Relaxed structures: Ti4FePd3

In Ti4FePd3, every Pd atom was replaced by Co, Ni or Cu. Each began in the structure of Ti4FePd3, and the atoms and the lattice relaxed within its symmetry.

Ti4FePd3 (P4/mmm), relaxed in PBEsol (VASP):
{"group": "P4/mmm", "cell": {"a": 2.828, "c": 14.378}, "sites": [["Fe", "1c", 0.5, 0.5, 0], ["Pd", "1d", 0.5, 0.5, 0.5], ["Pd", "2h", 0.5, 0.5, 0.2353], ["Ti", "2g", 0, 0, 0.1043], ["Ti", "2g", 0, 0, 0.3694]]}

Ti4FeNi3 (P4/mmm), unstable to distortion according to a learned potential, relaxed in PBEsol (VASP):
{"group": "P4/mmm", "cell": {"a": 2.924, "c": 12.067}, "sites": [["Fe", "1c", 0.5, 0.5, 0], ["Ni", "1d", 0.5, 0.5, 0.5], ["Ni", "2h", 0.5, 0.5, 0.244], ["Ti", "2g", 0, 0, 0.1206], ["Ti", "2g", 0, 0, 0.3729]]}

Ti4FeCu3 (P4/mmm), spin-polarized, relaxed in PBEsol (VASP):
{"group": "P4/mmm", "cell": {"a": 2.965, "c": 12.379}, "sites": [["Cu", "1d", 0.5, 0.5, 0.5], ["Cu", "2h", 0.5, 0.5, 0.2425], ["Fe", "1c", 0.5, 0.5, 0], ["Ti", "2g", 0, 0, 0.1156], ["Ti", "2g", 0, 0, 0.3713]]}

Ti4FeNi3 (P4/mmm), held on the lattice of Ti4FePd3, relaxed in r2SCAN (VASP):
{"group": "P4/mmm", "cell": {"a": 2.863, "c": 14.408}, "sites": [["Fe", "1c", 0.5, 0.5, 0], ["Ni", "1d", 0.5, 0.5, 0.5], ["Ni", "2h", 0.5, 0.5, 0.2367], ["Ti", "2g", 0, 0, 0.1117], ["Ti", "2g", 0, 0, 0.3708]]}

Ti4FeNi3 (P4/mmm), held on the lattice of Ti4FePd3, relaxed in PBEsol (VASP):
{"group": "P4/mmm", "cell": {"a": 2.828, "c": 14.378}, "sites": [["Fe", "1c", 0.5, 0.5, 0], ["Ni", "1d", 0.5, 0.5, 0.5], ["Ni", "2h", 0.5, 0.5, 0.2392], ["Ti", "2g", 0, 0, 0.1113], ["Ti", "2g", 0, 0, 0.3714]]}
